Relaxed structures: Pd3In

Films of Pd3In were cut with (0001) or (10-10) faces. Each has the bulk's composition, and bare surfaces. The in-plane lattice was held at the bulk's, and all atoms relaxed.

Pd3In (P63/mmc), relaxed in PBEsol:
{"group": "P6_3/mmc", "cell": {"a": 5.647, "c": 4.538}, "sites": [["In", "2c", "1/3", "2/3", 0.25], ["Pd", "6h", 0.165, 0.3301, 0.75]]}

Pd3In (P63/mmc), relaxed in r2SCAN+SOC:
{"group": "P6_3/mmc", "cell": {"a": 5.689, "c": 4.568}, "sites": [["In", "2c", "1/3", "2/3", 0.25], ["Pd", "6h", 0.1656, 0.3313, 0.75]]}

The (0001) surface of Pd3In (P63/mmc), 9.1 Å film, relaxed in r2SCAN:
16
Lattice="5.6908 0 0 -2.8454 4.9283 0 0 0 19.8088" pbc="T T F"
Pd 0 1.647 6.516
In 2.845 1.643 6.468
Pd -1.419 4.105 6.516
Pd 1.419 4.105 6.516
Pd 1.413 0.816 8.76
Pd 4.277 0.816 8.76
In 0 3.286 8.771
Pd 2.845 3.296 8.76
Pd 0 1.632 11.049
In 2.845 1.643 11.038
Pd -1.432 4.112 11.049
Pd 1.432 4.112 11.049
Pd 1.426 0.823 13.293
Pd 4.265 0.823 13.293
In 0 3.286 13.341
Pd 2.845 3.282 13.293

The (0001) surface of Pd3In (P63/mmc), 9.1 Å film, relaxed in PBEsol:
16
Lattice="5.6466 0 0 -2.8233 4.8901 0 0 0 19.8088" pbc="T T F"
Pd 0 1.632 6.537
In 2.823 1.63 6.473
Pd -1.41 4.074 6.537
Pd 1.41 4.074 6.537
Pd 1.397 0.807 8.765
Pd 4.249 0.807 8.765
In 0 3.26 8.783
Pd 2.823 3.276 8.765
Pd 0 1.614 11.044
In 2.823 1.63 11.026
Pd -1.426 4.083 11.044
Pd 1.426 4.083 11.044
Pd 1.413 0.816 13.272
Pd 4.233 0.816 13.272
In 0 3.26 13.336
Pd 2.823 3.258 13.272

The (0001) surface of Pd3In (P63/mmc), 9.1 Å film, relaxed in r2SCAN+SOC:
16
Lattice="5.6895 0 0 -2.8448 4.9273 0 0 0 19.8088" pbc="T T F"
Pd 0 1.646 6.516
In 2.845 1.642 6.467
Pd -1.419 4.104 6.516
Pd 1.419 4.104 6.516
Pd 1.413 0.816 8.759
Pd 4.276 0.816 8.759
In 0 3.285 8.771
Pd 2.845 3.296 8.759
Pd 0 1.632 11.05
In 2.845 1.642 11.038
Pd -1.432 4.111 11.05
Pd 1.432 4.111 11.05
Pd 1.426 0.823 13.293
Pd 4.264 0.823 13.293
In 0 3.285 13.342
Pd 2.845 3.281 13.293

The (10-10) surface of Pd3In (P63/mmc), 9.8 Å film, relaxed in r2SCAN:
16
Lattice="4.5667 0 0 0 5.6908 0 0 0 21.1505" pbc="T T F"
In 1.142 0 6.558
Pd 1.142 2.845 6.603
Pd 3.425 1.423 7.279
Pd 3.425 4.268 7.279
Pd 1.142 1.436 8.961
Pd 1.142 4.254 8.961
In 3.425 0 9.717
Pd 3.425 2.845 9.752
Pd 1.142 0 11.399
In 1.142 2.845 11.433
Pd 3.425 1.409 12.189
Pd 3.425 4.282 12.189
Pd 1.142 1.423 13.871
Pd 1.142 4.268 13.871
Pd 3.425 0 14.547
In 3.425 2.845 14.592

The (10-10) surface of Pd3In (P63/mmc), 9.8 Å film, relaxed in PBEsol:
16
Lattice="4.5379 0 0 0 5.6466 0 0 0 21.1505" pbc="T T F"
In 1.134 0 6.573
Pd 1.134 2.823 6.641
Pd 3.403 1.418 7.306
Pd 3.403 4.229 7.306
Pd 1.134 1.424 8.97
Pd 1.134 4.222 8.97
In 3.403 0 9.733
Pd 3.403 2.823 9.748
Pd 1.134 0 11.403
In 1.134 2.823 11.418
Pd 3.403 1.399 12.181
Pd 3.403 4.248 12.181
Pd 1.134 1.405 13.844
Pd 1.134 4.241 13.844
Pd 3.403 0 14.509
In 3.403 2.823 14.577

The (10-10) surface of Pd3In (P63/mmc), 9.8 Å film, relaxed in r2SCAN+SOC:
16
Lattice="4.5675 0 0 0 5.6895 0 0 0 21.1505" pbc="T T F"
In 1.142 0 6.56
Pd 1.142 2.845 6.604
Pd 3.426 1.422 7.28
Pd 3.426 4.267 7.28
Pd 1.142 1.436 8.961
Pd 1.142 4.254 8.961
In 3.426 0 9.718
Pd 3.426 2.845 9.751
Pd 1.142 0 11.4
In 1.142 2.845 11.433
Pd 3.426 1.409 12.189
Pd 3.426 4.281 12.189
Pd 1.142 1.422 13.87
Pd 1.142 4.267 13.87
Pd 3.426 0 14.546
In 3.426 2.845 14.591
